Relaxed structures: YScInN3

In YScInN3, one Sc atom in 5 was replaced by Al or Ti. All runs used one cell of 30 atoms, in which the atoms and the lattice relaxed.

Al substituting for Sc in YScInN3 (I4mm), 1 in 5, relaxed in PBE (VASP):
30
Lattice="-6.7121 3.3671 0.0023 -3.3582 -6.7385 -0.0049 -5.035 -1.6806 6.972" pbc="T T T"
Y -8.382 -5.055 2.307
Y -5.044 -5.052 2.301
Y -8.389 1.684 2.283
N -10.078 -3.373 2.432
N -3.358 -3.363 2.381
Y -8.38 -1.715 2.357
Y -5.056 -1.707 2.355
N -6.716 0.003 2.423
N -3.348 -0.008 2.371
N -6.714 -3.394 2.672
N -11.721 -4.992 4.597
Sc -6.712 -6.789 4.665
N -8.319 -4.971 4.683
Al -6.706 -3.74 4.651
Sc -10.052 -3.386 4.664
N -11.805 -1.608 4.676
N -8.518 -1.521 4.67
N -4.949 -1.51 4.656
Sc -6.734 -0.066 4.668
Sc -10.09 -0.014 4.67
N -6.708 -3.354 6.676
In -11.754 -5.052 6.834
N -10.092 -6.697 6.893
In -8.4 -5.067 6.928
N -13.384 -3.384 6.932
N -10.101 -3.377 6.907
In -11.742 -1.708 6.928
In -8.387 -1.704 6.886
In -5.037 -1.696 6.874
N -10.07 0.057 6.917

Ti substituting for Sc in YScInN3 (I4mm), 1 in 5, spin-polarized, relaxed in PBE (VASP):
{"group": "I4", "cell": {"a": 7.441, "c": 14.216}, "sites": [["In", "2a", 0, 0, 0.586], ["In", "8c", 0.0994, 0.2984, 0.0938], ["N", "2a", 0, 0, 0.0943], ["N", "2a", 0, 0, 0.4313], ["N", "2a", 0, 0, 0.7914], ["N", "8c", 0.0969, 0.2894, 0.9341], ["N", "8c", 0.0974, 0.2977, 0.5963], ["N", "8c", 0.0997, 0.3011, 0.2774], ["Sc", "8c", 0.1086, 0.3018, 0.4329], ["Ti", "2a", 0, 0, 0.9264], ["Y", "2a", 0, 0, 0.2675], ["Y", "8c", 0.1002, 0.3008, 0.7662]]}
